Relaxed structures: CdZn2O3

In CdZn2O3, every O atom was replaced by S or Te. Each began in the structure of CdZn2O3, and the atoms and the lattice relaxed within its symmetry.

CdZn2O3 (Cmc21), relaxed in r2SCAN:
{"group": "Cmc2_1", "cell": {"a": 3.326, "b": 17.745, "c": 5.339}, "sites": [["Cd", "4a", 0, 0.4432, 0.9956], ["O", "4a", 0, 0.1247, 0.3667], ["O", "4a", 0, 0.2233, 0.87], ["O", "4a", 0, 0.4358, 0.4119], ["Zn", "4a", 0, 0.1194, 0.9996], ["Zn", "4a", 0, 0.2275, 0.4971]]}

CdZn2O3 (Cmc21), relaxed in PBEsol:
{"group": "Cmc2_1", "cell": {"a": 3.317, "b": 17.679, "c": 5.344}, "sites": [["Cd", "4a", 0, 0.4434, 0.5033], ["O", "4a", 0, 0.1243, 0.1338], ["O", "4a", 0, 0.2234, 0.6301], ["O", "4a", 0, 0.4358, 0.0895], ["Zn", "4a", 0, 0.1192, 0.5001], ["Zn", "4a", 0, 0.2273, 0.0022]]}

CdZn2O3 (Cmc21), relaxed in r2SCAN+rVV10:
{"group": "Cmc2_1", "cell": {"a": 3.312, "b": 17.717, "c": 5.314}, "sites": [["Cd", "4a", 0, 0.4433, 0.505], ["O", "4a", 0, 0.125, 0.133], ["O", "4a", 0, 0.2232, 0.6297], ["O", "4a", 0, 0.4359, 0.0877], ["Zn", "4a", 0, 0.1194, 0.5009], ["Zn", "4a", 0, 0.2276, 0.0027]]}

CdZn2S3 (Cmc21), relaxed in r2SCAN:
{"group": "Cmc2_1", "cell": {"a": 3.899, "b": 20.54, "c": 6.409}, "sites": [["Cd", "4a", 0, 0.4432, 0.4958], ["S", "4a", 0, 0.1207, 0.1346], ["S", "4a", 0, 0.2232, 0.6302], ["S", "4a", 0, 0.4377, 0.1012], ["Zn", "4a", 0, 0.1172, 0.4979], ["Zn", "4a", 0, 0.2259, 0.9994]]}

CdZn2S3 (Cmc21), relaxed in PBEsol:
{"group": "Cmc2_1", "cell": {"a": 3.872, "b": 20.371, "c": 6.367}, "sites": [["Cd", "4a", 0, 0.4433, 0.0046], ["S", "4a", 0, 0.1203, 0.3654], ["S", "4a", 0, 0.2233, 0.87], ["S", "4a", 0, 0.4379, 0.3982], ["Zn", "4a", 0, 0.117, 0.0018], ["Zn", "4a", 0, 0.2258, 0.501]]}

CdZn2S3 (Cmc21), relaxed in r2SCAN+rVV10:
{"group": "Cmc2_1", "cell": {"a": 3.88, "b": 20.461, "c": 6.384}, "sites": [["Cd", "4a", 0, 0.4433, 0.4958], ["S", "4a", 0, 0.1208, 0.1347], ["S", "4a", 0, 0.2232, 0.6303], ["S", "4a", 0, 0.4378, 0.1012], ["Zn", "4a", 0, 0.1172, 0.498], ["Zn", "4a", 0, 0.226, 0.9991]]}

CdZn2Te3 (Cmc21), relaxed in r2SCAN:
{"group": "Cmc2_1", "cell": {"a": 4.407, "b": 23.041, "c": 7.261}, "sites": [["Cd", "4a", 0, 0.4435, 0.4942], ["Te", "4a", 0, 0.1183, 0.1332], ["Te", "4a", 0, 0.2233, 0.629], ["Te", "4a", 0, 0.4389, 0.1062], ["Zn", "4a", 0, 0.116, 0.4979], ["Zn", "4a", 0, 0.225, 0.9986]]}

CdZn2Te3 (Cmc21), relaxed in PBEsol:
{"group": "Cmc2_1", "cell": {"a": 4.372, "b": 22.816, "c": 7.197}, "sites": [["Cd", "4a", 0, 0.4435, 0.4942], ["Te", "4a", 0, 0.1181, 0.133], ["Te", "4a", 0, 0.2234, 0.6288], ["Te", "4a", 0, 0.4389, 0.1066], ["Zn", "4a", 0, 0.1158, 0.4983], ["Zn", "4a", 0, 0.2249, 0.9982]]}

CdZn2Te3 (Cmc21), relaxed in r2SCAN+rVV10:
{"group": "Cmc2_1", "cell": {"a": 4.379, "b": 22.908, "c": 7.223}, "sites": [["Cd", "4a", 0, 0.4435, 0.4941], ["Te", "4a", 0, 0.1183, 0.1333], ["Te", "4a", 0, 0.2233, 0.6292], ["Te", "4a", 0, 0.4389, 0.1063], ["Zn", "4a", 0, 0.116, 0.4979], ["Zn", "4a", 0, 0.2251, 0.9982]]}
